Relaxed structures: Ta2NbSiC4

In Ta2NbSiC4, every Nb atom was replaced by V, Hf or W. Each began in the structure of Ta2NbSiC4, and the atoms and the lattice relaxed within its symmetry.

Ta2NbSiC4 (P3m1), relaxed in OFR2 (VASP):
{"group": "P3m1", "cell": {"a": 3.291, "c": 11.219}, "sites": [["C", "1a", 0, 0, 0.517], ["C", "1a", 0, 0, 0.9977], ["C", "1b", "1/3", "2/3", 0.2554], ["C", "1c", "2/3", "1/3", 0.7386], ["Nb", "1b", "1/3", "2/3", 0.4386], ["Si", "1a", 0, 0, 0.6884], ["Ta", "1a", 0, 0, 0.1852], ["Ta", "1c", "2/3", "1/3", 0.931]]}

Ta2NbSiC4 (P3m1), relaxed in HSE06 (our DFT code):
{"group": "P3m1", "cell": {"a": 3.287, "c": 11.171}, "sites": [["C", "1a", 0, 0, 0.5162], ["C", "1a", 0, 0, 0.9975], ["C", "1b", "1/3", "2/3", 0.2556], ["C", "1c", "2/3", "1/3", 0.7379], ["Nb", "1b", "1/3", "2/3", 0.4392], ["Si", "1a", 0, 0, 0.6887], ["Ta", "1a", 0, 0, 0.1856], ["Ta", "1c", "2/3", "1/3", 0.9313]]}

Ta2VSiC4 (P3m1), relaxed in OFR2 (VASP):
{"group": "P3m1", "cell": {"a": 3.254, "c": 10.935}, "sites": [["C", "1a", 0, 0, 0.0024], ["C", "1a", 0, 0, 0.5038], ["C", "1b", "1/3", "2/3", 0.2672], ["C", "1c", "2/3", "1/3", 0.7332], ["Si", "1a", 0, 0, 0.6805], ["Ta", "1a", 0, 0, 0.1939], ["Ta", "1c", "2/3", "1/3", 0.9301], ["V", "1b", "1/3", "2/3", 0.441]]}

Ta2VSiC4 (P3m1), relaxed in HSE06 (our DFT code):
{"group": "P3m1", "cell": {"a": 3.245, "c": 10.891}, "sites": [["C", "1a", 0, 0, 0.002], ["C", "1a", 0, 0, 0.5029], ["C", "1b", "1/3", "2/3", 0.2683], ["C", "1c", "2/3", "1/3", 0.7324], ["Si", "1a", 0, 0, 0.6808], ["Ta", "1a", 0, 0, 0.1939], ["Ta", "1c", "2/3", "1/3", 0.9305], ["V", "1b", "1/3", "2/3", 0.4411]]}

Ta2HfSiC4 (P3m1), relaxed in r2SCAN (our DFT code):
{"group": "P3m1", "cell": {"a": 3.339, "c": 11.25}, "sites": [["C", "1a", 0, 0, 0.5221], ["C", "1a", 0, 0, 0.9928], ["C", "1b", "1/3", "2/3", 0.2499], ["C", "1c", "2/3", "1/3", 0.7419], ["Hf", "1b", "1/3", "2/3", 0.4445], ["Si", "1a", 0, 0, 0.6888], ["Ta", "1a", 0, 0, 0.1807], ["Ta", "1c", "2/3", "1/3", 0.9313]]}

Ta2HfSiC4 (P3m1), relaxed in PBEsol (our DFT code):
{"group": "P3m1", "cell": {"a": 3.321, "c": 11.223}, "sites": [["C", "1a", 0, 0, 0.5223], ["C", "1a", 0, 0, 0.9935], ["C", "1b", "1/3", "2/3", 0.2494], ["C", "1c", "2/3", "1/3", 0.742], ["Hf", "1b", "1/3", "2/3", 0.4437], ["Si", "1a", 0, 0, 0.6896], ["Ta", "1a", 0, 0, 0.1808], ["Ta", "1c", "2/3", "1/3", 0.9306]]}

Ta2HfSiC4 (P3m1), relaxed in OFR2 (VASP):
{"group": "P3m1", "cell": {"a": 3.335, "c": 11.256}, "sites": [["C", "1a", 0, 0, 0.5216], ["C", "1a", 0, 0, 0.9936], ["C", "1b", "1/3", "2/3", 0.2501], ["C", "1c", "2/3", "1/3", 0.742], ["Hf", "1b", "1/3", "2/3", 0.4439], ["Si", "1a", 0, 0, 0.6887], ["Ta", "1a", 0, 0, 0.181], ["Ta", "1c", "2/3", "1/3", 0.9311]]}

Ta2HfSiC4 (P3m1), relaxed in HSE06 (our DFT code):
{"group": "P3m1", "cell": {"a": 3.337, "c": 11.222}, "sites": [["C", "1a", 0, 0, 0.5226], ["C", "1a", 0, 0, 0.9922], ["C", "1b", "1/3", "2/3", 0.2496], ["C", "1c", "2/3", "1/3", 0.7421], ["Hf", "1b", "1/3", "2/3", 0.4446], ["Si", "1a", 0, 0, 0.6895], ["Ta", "1a", 0, 0, 0.1801], ["Ta", "1c", "2/3", "1/3", 0.9315]]}

Ta2WSiC4 (P3m1), relaxed in OFR2 (VASP):
{"group": "P3m1", "cell": {"a": 3.247, "c": 11.256}, "sites": [["C", "1a", 0, 0, 0.5181], ["C", "1a", 0, 0, 0.998], ["C", "1b", "1/3", "2/3", 0.2597], ["C", "1c", "2/3", "1/3", 0.7382], ["Si", "1a", 0, 0, 0.6878], ["Ta", "1a", 0, 0, 0.185], ["Ta", "1c", "2/3", "1/3", 0.9299], ["W", "1b", "1/3", "2/3", 0.4354]]}

Ta2WSiC4 (P3m1), relaxed in HSE06 (our DFT code):
{"group": "P3m1", "cell": {"a": 3.241, "c": 11.205}, "sites": [["C", "1a", 0, 0, 0.5176], ["C", "1a", 0, 0, 0.9978], ["C", "1b", "1/3", "2/3", 0.2601], ["C", "1c", "2/3", "1/3", 0.7378], ["Si", "1a", 0, 0, 0.6878], ["Ta", "1a", 0, 0, 0.1853], ["Ta", "1c", "2/3", "1/3", 0.9303], ["W", "1b", "1/3", "2/3", 0.4352]]}

Ta2VSiC4 (P3m1), held on the lattice of Ta2NbSiC4, relaxed in OFR2 (VASP):
{"group": "P3m1", "cell": {"a": 3.291, "c": 11.219}, "sites": [["C", "1a", 0, 0, 0.0024], ["C", "1a", 0, 0, 0.5043], ["C", "1b", "1/3", "2/3", 0.2663], ["C", "1c", "2/3", "1/3", 0.7351], ["Si", "1a", 0, 0, 0.6808], ["Ta", "1a", 0, 0, 0.1928], ["Ta", "1c", "2/3", "1/3", 0.9308], ["V", "1b", "1/3", "2/3", 0.4396]]}

Ta2VSiC4 (P3m1), held on the lattice of Ta2NbSiC4, relaxed in HSE06 (our DFT code):
{"group": "P3m1", "cell": {"a": 3.287, "c": 11.17}, "sites": [["C", "1a", 0, 0, 0.0021], ["C", "1a", 0, 0, 0.5033], ["C", "1b", "1/3", "2/3", 0.2673], ["C", "1c", "2/3", "1/3", 0.7341], ["Si", "1a", 0, 0, 0.6811], ["Ta", "1a", 0, 0, 0.1931], ["Ta", "1c", "2/3", "1/3", 0.9315], ["V", "1b", "1/3", "2/3", 0.4397]]}
